Relaxed structures: SeOF2

In SeOF2, every Se atom was replaced by S or Te. Each began in the structure of SeOF2, and the atoms and the lattice relaxed within its symmetry.

SeOF2 (Pca21), relaxed in HSE06+D3(BJ) (our DFT code):
{"group": "Pca2_1", "cell": {"a": 5.55, "b": 7.534, "c": 6.174}, "sites": [["F", "4a", 0.1242, 0.2773, 0.7803], ["F", "4a", 0.1665, 0.6098, 0.5482], ["O", "4a", 0.2472, 0.9078, 0.8605], ["Se", "4a", 0.0399, 0.8131, 0.4931]]}

SeOF2 (Pca21), relaxed in LDA (SIESTA):
{"group": "Pca2_1", "cell": {"a": 5.139, "b": 7.146, "c": 5.461}, "sites": [["F", "4a", 0.1196, 0.2762, 0.7348], ["F", "4a", 0.1701, 0.5921, 0.5651], ["O", "4a", 0.2103, 0.9186, 0.8638], ["Se", "4a", 0.0298, 0.8166, 0.5183]]}

SOF2 (Pca21), relaxed in r2SCAN+D3(BJ) (our DFT code) (doubtful: two programs disagree under rVV10):
{"group": "Pca2_1", "cell": {"a": 5.525, "b": 7.355, "c": 6.495}, "sites": [["F", "4a", 0.131, 0.2886, 0.8009], ["F", "4a", 0.1477, 0.6057, 0.5389], ["O", "4a", 0.2261, 0.8898, 0.3661], ["S", "4a", 0.037, 0.7987, 0.4761]]}

SOF2 (Pca21), relaxed in rVV10 (our DFT code) (doubtful: two programs disagree under rVV10):
{"group": "Pca2_1", "cell": {"a": 5.412, "b": 7.418, "c": 6.513}, "sites": [["F", "4a", 0.1374, 0.2837, 0.7929], ["F", "4a", 0.1444, 0.5972, 0.5392], ["O", "4a", 0.2411, 0.8858, 0.3721], ["S", "4a", 0.0391, 0.7968, 0.4778]]}

SOF2 (Pca21), relaxed in HSE06+D3(BJ) (our DFT code):
{"group": "Pca2_1", "cell": {"a": 5.614, "b": 7.455, "c": 6.67}, "sites": [["F", "4a", 0.1289, 0.2832, 0.8042], ["F", "4a", 0.1374, 0.6073, 0.5347], ["O", "4a", 0.2263, 0.8842, 0.3692], ["S", "4a", 0.0372, 0.798, 0.4739]]}

SOF2 (Pca21), relaxed in LDA (SIESTA) (doubtful: it relaxed to a cell whose proportions differ from the given one's by over 8%):
{"group": "Pca2_1", "cell": {"a": 4.725, "b": 7.045, "c": 5.97}, "sites": [["F", "4a", 0.1726, 0.3102, 0.8018], ["F", "4a", 0.1889, 0.6081, 0.5533], ["O", "4a", 0.2347, 0.9036, 0.3435], ["S", "4a", 0.0282, 0.8042, 0.4834]]}
